Tetragonal K3RbPt2H4 from first principles

This crystal was derived from Rb2PtH2 (I4/mmm) by replacing 75% of the Rb by K in an ordered pattern.

Method
Structure relaxed by HSE06 in our DFT code. Also run on that structure: RPA@r2SCAN (VASP). Relaxed separately: r2SCAN (our DFT code).

Computing times, on virtual CPUs of a shared AMD EPYC server
Method | k-points | One run
HSE06 (our DFT code) | 5×5×4 | 64 s on 2 CPUs
r2SCAN (our DFT code) | 5×5×4 | 39 s on 1 CPU
r2SCAN+rVV10 (VASP) | 5×5×4 | not given
mBEEF (VASP) | 5×5×4 | not given
SCAN0 (VASP) | 3×3×2 | not given
RPA@r2SCAN (VASP) | n/a | not given
One run is the wall time to compute the 10-atom cell from scratch, at fixed geometry with those k-points, plus any analysis of its bands, orbitals and charges, which differs between methods. Semilocal runs correct the energies, forces and stresses of SCAN0 (VASP) for a coarse k-mesh, and a single run's time leaves them out. The RPA's time for a cell covers about twenty starts of its program, on the primitive cell and several k-meshes, which count as one run.

Spin-orbit coupling is left out of the properties listed below, though the crystal holds Pt. The RPA's numerical error is about 5 meV per atom in a crystal with a clear gap and 15 in one without, or at times three times that, so it doesn't resolve smaller differences.

Structure
data_K3RbPt2H4
_symmetry_space_group_name_H-M 'P-4m2'
_symmetry_Int_Tables_number 115
_cell_length_a 5.583
_cell_length_b 5.583
_cell_length_c 8.13
_cell_angle_alpha 90
_cell_angle_beta 90
_cell_angle_gamma 90
loop_
_atom_site_label
_atom_site_fract_x
_atom_site_fract_y
_atom_site_fract_z
H1 0 0.5 0.4604
H2 0 0.5 0.0525
K1 0 0 0.5
K2 0.5 0.5 0
K3 0.5 0.5 0.5
Rb1 0 0 0
Pt1 0 0.5 0.2565

K has 4 H at 2.81 to 2.82 Å; Rb has 4 H at 2.82 Å.

Stability
At 0 K, HSE06 finds no imaginary vibration at the zone centre. Its HSE06 energy of mixing from Rb2PtH2 and K2PtH2 in the I4/mmm structure is +4 meV/atom. In RPA@r2SCAN (VASP), at the HSE06 geometry, this crystal's energy of mixing from Rb2PtH2 and K2PtH2 in the I4/mmm structure is 7.7 meV/atom.

Properties
Property | HSE06 | r2SCAN | RPA@r2SCAN
Band gap (eV) | 2.82 | 2.15 | n/a
Formation energy (eV/atom) | −0.384 | −0.388 | −0.341
Volume per atom (Å³) | 25.35 | 24.42 | n/a
Harmonic-mean electron mass (m_e) | n/a | 0.697 | n/a

In HSE06 the gap is direct in this ordered cell. SCAN0 typically makes a semiconductor's gap 0.7 eV too wide. The hybrid SCAN0 in the program VASP disagrees on the band gap, giving 3.75 eV.